Relaxed structures: ZrW2Mo3N6

In ZrW2Mo3N6, a fraction x of the Mo atoms was replaced by Cr. Every composition used one cell of 12 atoms with 3 of these sites, and the atoms and the lattice relaxed.

ZrW2Mo3N6 (P312), unstable to distortion according to a learned potential, relaxed in MS-PBEl (VASP):
{"group": "P312", "cell": {"a": 4.992, "c": 5.762}, "sites": [["Mo", "1b", 0, 0, 0.5], ["Mo", "1c", "1/3", "2/3", 0], ["Mo", "1d", "1/3", "2/3", 0.5], ["N", "6l", 0.3436, 0.007, 0.2551], ["W", "1e", "2/3", "1/3", 0], ["W", "1f", "2/3", "1/3", 0.5], ["Zr", "1a", 0, 0, 0]]}

ZrW2CrMo2N6 (P312), unstable to distortion according to a learned potential, relaxed in MS-PBEl (VASP):
{"group": "P312", "cell": {"a": 4.974, "c": 5.672}, "sites": [["Cr", "1b", 0, 0, 0.5], ["Mo", "1c", "1/3", "2/3", 0], ["Mo", "1d", "1/3", "2/3", 0.5], ["N", "6l", 0.3399, 0.0064, 0.2601], ["W", "1e", "2/3", "1/3", 0], ["W", "1f", "2/3", "1/3", 0.5], ["Zr", "1a", 0, 0, 0]]}

ZrW2Cr2MoN6 (P312), unstable to distortion according to a learned potential, relaxed in MS-PBEl (VASP):
{"group": "P312", "cell": {"a": 4.949, "c": 5.591}, "sites": [["Cr", "1b", 0, 0, 0.5], ["Cr", "1c", "1/3", "2/3", 0], ["Mo", "1d", "1/3", "2/3", 0.5], ["N", "6l", 0.3419, 0.003, 0.255], ["W", "1e", "2/3", "1/3", 0], ["W", "1f", "2/3", "1/3", 0.5], ["Zr", "1a", 0, 0, 0]]}

ZrW2Cr3N6 (P312), spin-polarized, unstable to distortion according to a learned potential, relaxed in MS-PBEl (VASP) (doubtful):
{"group": "P312", "cell": {"a": 5.02, "c": 5.464}, "sites": [["Cr", "1b", 0, 0, 0.5], ["Cr", "1c", "1/3", "2/3", 0], ["Cr", "1d", "1/3", "2/3", 0.5], ["N", "6l", 0.0051, 0.3442, 0.26], ["W", "1e", "2/3", "1/3", 0], ["W", "1f", "2/3", "1/3", 0.5], ["Zr", "1a", 0, 0, 0]]}
